Relaxed structures: Lu3InN4

One point defect at a time was put into Lu3InN4: N vacancy (next to 2 In and 4 Lu); In vacancy; N interstitial. The perfect cell has 32 atoms. Its lattice was held, and the atoms relaxed.

Lu3InN4 (C2/m), relaxed in PBEsol:
{"group": "C2/m", "cell": {"a": 10.967, "b": 3.334, "c": 5.756, "beta": 99.58}, "sites": [["In", "2a", 0, 0, 0], ["Lu", "2d", 0, 0.5, 0.5], ["Lu", "4i", 0.2489, 0.5, 0.2483], ["N", "4i", 0.1267, 0, 0.3826], ["N", "4i", 0.1275, 0.5, 0.8735]]}

A neutral N vacancy (next to 2 In and 4 Lu) in Lu3InN4 (C2/m), 32-atom cell, relaxed in PBEsol:
31
Lattice="-5.4835 -5.0013 -0.0192 -4.5062 1.6671 -5.6913 6.4607 -1.6671 -5.653" pbc="T T T"
N 0.43 -1.667 -10.647
Lu -1.037 -3.321 -9.867
N -2.521 -4.993 -9.197
N -2.508 -1.683 -9.19
Lu -4.017 -3.333 -8.529
Lu 1.477 -1.667 -8.504
N -0.057 -3.35 -7.873
N -0.05 0.004 -7.831
Lu -1.517 -4.985 -7.077
Lu -6.93 -3.42 -7.138
Lu -1.506 -1.684 -7.076
N -3.014 -3.337 -6.385
N 2.5 -1.661 -6.387
N -2.976 -0.016 -6.407
In 1.012 -6.606 -5.679
In 0.991 -3.373 -5.674
In -4.516 -1.653 -5.711
In 0.99 -0.02 -5.672
N -6.047 -3.32 -4.972
N -0.515 -1.682 -4.972
N -0.586 -4.997 -4.944
Lu 3.468 -1.68 -4.263
Lu -2.047 0.001 -4.29
Lu -2.031 -3.335 -4.243
N -3.5 -4.992 -3.48
N -3.496 -1.672 -3.483
Lu -5.04 -3.341 -2.95
Lu 0.505 -1.669 -2.851
N -1.023 0.005 -2.183
N -1.043 -3.331 -2.143
Lu -2.412 -1.578 -1.445

A neutral In vacancy in Lu3InN4 (C2/m), 32-atom cell, spin-polarized, relaxed in PBEsol:
{"group": "P-1", "cell": {"a": 7.422, "b": 7.448, "c": 8.745, "alpha": 90.25, "beta": 114.56, "gamma": 107.35}, "sites": [["In", "1g", 0, 0.5, 0.5], ["In", "2i", 0.4845, 0.24, 0.2418], ["Lu", "2i", 0.1238, 0.4254, 0.1859], ["Lu", "2i", 0.1249, 0.9377, 0.6917], ["Lu", "2i", 0.2458, 0.8762, 0.3713], ["Lu", "2i", 0.2477, 0.3688, 0.8779], ["Lu", "2i", 0.3636, 0.8177, 0.0601], ["Lu", "2i", 0.3785, 0.3176, 0.5674], ["N", "2i", 0.0642, 0.6975, 0.1029], ["N", "2i", 0.0643, 0.2143, 0.5993], ["N", "2i", 0.1857, 0.6587, 0.7838], ["N", "2i", 0.1938, 0.1633, 0.3032], ["N", "2i", 0.3135, 0.5927, 0.4668], ["N", "2i", 0.3304, 0.0973, 0.9601], ["N", "2i", 0.434, 0.5307, 0.1514], ["N", "2i", 0.4407, 0.0364, 0.6546]]}

A neutral N interstitial in Lu3InN4 (C2/m), 32-atom cell, spin-polarized, relaxed in PBEsol:
33
Lattice="-5.4835 -5.0013 -0.0192 -4.5062 1.6671 -5.6913 6.4607 -1.6671 -5.653" pbc="T T T"
N 0.446 -1.635 -10.598
Lu -1.07 -3.264 -9.943
N -2.556 -4.927 -9.194
N -2.541 -1.648 -9.152
Lu -4.049 -3.307 -8.481
Lu 1.452 -1.603 -8.435
N -0.118 0.076 -7.857
N -0.055 -3.272 -7.839
Lu -1.437 -4.875 -7.142
Lu -7.056 -3.296 -7.123
Lu -1.534 -1.594 -7.065
N 2.927 -1.633 -6.589
N -3.024 -3.335 -6.392
N -3.019 0.054 -6.393
N 1.731 -1.605 -6.03
In 0.955 -6.658 -5.661
In -4.509 -1.59 -5.661
In -4.713 -4.766 -5.606
In 0.821 -3.462 -5.542
N -6.103 -3.238 -4.959
N -0.606 -4.979 -4.937
N -0.729 -1.619 -4.882
Lu -2.087 -3.293 -4.276
Lu 3.424 -1.631 -4.283
Lu -2.082 0.043 -4.238
N -3.539 -4.929 -3.493
N -3.539 -1.629 -3.503
Lu 0.47 -1.618 -2.897
Lu -5 -3.259 -2.815
N -1.008 -3.32 -2.162
N -0.987 0.054 -2.176
Lu -2.371 -1.7 -1.446
N -3.982 -3.229 -0.718
